Hexagonal LiVTe2 from first principles

This crystal was derived from LiNbTe2 (P63/mmc) by replacing Nb by V.

We optimised the atoms and lattice with plane-wave PBEsol in GPAW, keeping the symmetry. For comparison we relaxed it with the hybrid HSE06 (VASP), the machine-learned potential PET-MAD-S 1.6 and r2SCAN (GPAW).

Computing times, on virtual CPUs of a shared Intel Xeon server
Method | k-points | One run
PBEsol (GPAW) | 8×8×2 | 43 s on 2 CPUs
r2SCAN (GPAW) | 8×8×2 | 96 s on 2 CPUs
mTASK (VASP) | 8×8×2 | not given
MN12-SX (VASP) | 4×4×1 | not given
HSE06 (VASP) | 4×4×1 | not given
PET-MAD-S 1.6 | n/a | under 1 s on 1 CPU
PBEsol+DMFT (w2dynamics) | 10×10×2 | not given
One run is the wall time to compute the 8-atom cell from scratch, at fixed geometry with those k-points, plus any analysis of its bands, orbitals and charges, which differs between methods. Semilocal runs correct the energies, forces and stresses of HSE06 (VASP) for a coarse k-mesh, and a single run's time leaves them out. DMFT's k-points and times are for primitive cells, which can have fewer atoms, and one run covers its bands and all the iterations of its loop.

Spin-orbit coupling is left out of the properties listed below, though the crystal holds Te. The HSE06 k-mesh is coarse, which can put its gap about 0.05 eV off.

Property | PBEsol | HSE06 | PET-MAD-S 1.6 | r2SCAN
Band gap (eV) | 0.40 | 0.64 | n/a | 0.31
Formation energy (eV/atom) | −0.556 | −0.609 | −0.614 | −0.612
Volume per atom (Å³) | 20.85 | 21.04 | 21.45 | 21.78
Bulk modulus (GPa) | 54 | n/a | 50 | 51
Harmonic-mean electron mass (m_e) | n/a | 0.579 | n/a | 0.953
Harmonic-mean hole mass (m_e) | 1.55 | n/a | n/a | 1.46
Shear modulus (GPa) | 35 | n/a | 36 | 34
Debye temperature from elasticity (K) | 285 | n/a | 290 | 282
Highest TO phonon at Γ (cm⁻¹) | 347 | n/a | 305 | 339

In PBEsol the gap is indirect; the valence edge is mainly V d; the conduction edge is mainly V d. Dynamical mean-field theory (PBEsol+DMFT in w2dynamics; U = 4.9 eV and J = 0.64 eV on V d; a static U of 2 eV on Te p) describes the paramagnet at 600 K. Such results depend on U and J, and a gap is typically 0.6 eV off. The paramagnet is an insulator, whose states are 85% V d just below the gap and 80% just above. It has a gap of about 0.2 eV and no large unscreened d moment.

At 0 K, PBEsol finds no imaginary vibration at the zone centre.

The crystal is hexagonal (P63/mmc). Its primitive cell in extended XYZ format, in Å:
8
Lattice="3.6306 0 0 -1.8153 3.1442 0 0 0 14.6106" pbc="T T T"
Li 0 0 0
Li 0 0 7.305
V 0 0 3.653
V 0 0 10.958
Te 0 2.096 1.982
Te 1.815 1.048 12.628
Te 1.815 1.048 9.287
Te 0 2.096 5.323

Li has 6 Te at 2.88 Å; V has 6 Te at 2.68 Å.